Relaxed structures: B5N3P2

In B5N3P2, one N atom in 21 (site 2 of 2) was replaced by C or O. All runs used one cell of 70 atoms, in which the atoms and the lattice relaxed.

B5N3P2 (Imm2), relaxed in r2SCAN+D4:
{"group": "Imm2", "cell": {"a": 2.827, "b": 14.3, "c": 3.938}, "sites": [["B", "2b", 0, 0.5, 0.0146], ["B", "4d", 0, 0.0845, 0.0288], ["B", "4d", 0, 0.3191, 0.9508], ["N", "2a", 0, 0, 0.7648], ["N", "4d", 0, 0.4147, 0.7592], ["P", "4d", 0, 0.1959, 0.7464]]}

B5N3P2 (Imm2), relaxed in HSE06:
{"group": "Imm2", "cell": {"a": 2.817, "b": 14.294, "c": 3.929}, "sites": [["B", "2b", 0, 0.5, 0.0162], ["B", "4d", 0, 0.0843, 0.0302], ["B", "4d", 0, 0.3195, 0.949], ["N", "2a", 0, 0, 0.7646], ["N", "4d", 0, 0.4149, 0.7589], ["P", "4d", 0, 0.1959, 0.7465]]}
